CaAg2P (Cm)

This crystal was derived from CaAu2P (Cm) by replacing Au by Ag.

Structure relaxed by PBEsol in a DFT program. Relaxed separately: the hybrid HSE06.

Computing times, on virtual CPUs of a shared AMD EPYC server
Method | k-points | One run
PBEsol | 9×9×9 | 60 s on 1 CPU
r2SCAN | 9×9×9 | 60 s on 1 CPU
HISS | 7×7×7 | 61 s on 4 CPUs
HSE06 | 7×7×7 | 57 s on 4 CPUs
One run is the wall time to compute the 4-atom cell from scratch, at fixed geometry with those k-points, plus any analysis of its bands, orbitals and charges, which differs between methods.

The formation energy's elemental references include orthorhombic P. The plasma energy is the unscreened one, from the bands' slopes on the Fermi surface, which was sampled on a fine grid of its own, and not on the k-mesh. It is not the plasmon's energy, which is shifted by transitions between bands. Among metals that have been measured, Drude fits to optical data mostly come within 10% of such values for simple and noble metals. They are up to about 40% lower for transition metals and their compounds, and lower still for strongly correlated ones. The mean over directions is a root mean square. The product ρλ of resistivity and mean free path follows from the Fermi surface alone, which was sampled on a fine grid of its own, and not on the k-mesh. It assumes one mean free path λ for all electrons, and gives neither ρ nor λ by itself. The smaller it is, the less resistivity a thin film's or wire's surfaces add. As a guide to real films it is rough: among metals that have been measured, fits to resistivity against thickness match it for some, and are larger for most, at times tenfold. The mean over directions is a harmonic one. HSE06 tends to make a metal's bands too wide and its moments too large, so a GGA is often nearer to measurement.

data_CaAg2P
_symmetry_space_group_name_H-M 'Cm'
_symmetry_Int_Tables_number 8
_cell_length_a 9.548
_cell_length_b 4.289
_cell_length_c 4.442
_cell_angle_alpha 90
_cell_angle_beta 108.63
_cell_angle_gamma 90
loop_
_atom_site_label
_atom_site_fract_x
_atom_site_fract_y
_atom_site_fract_z
P1 0.7455 0 0.1951
Ca1 0.0056 0 0.9934
Ag1 0.3479 0 0.4075
Ag2 0.6481 0 0.6278

At 0 K, PBEsol finds an imaginary vibration in a supercell of 144 atoms, which may only come from too few k-points, though the hybrid HISS in a DFT program finds no imaginary vibration at the zone centre.

Method | Formation energy (eV/atom) | Volume per atom (Å³) | Drude plasma energy (mean over directions), in eV | Resistivity times mean free path, ρλ (mean over directions), in 10⁻¹⁶ Ω m²
PBEsol | −0.360 | 21.55 | 3.53 | 20.0
HSE06 | −0.357 | 22.77 | n/a | n/a

It has no band gap in PBEsol. It has none in HISS or HSE06 either.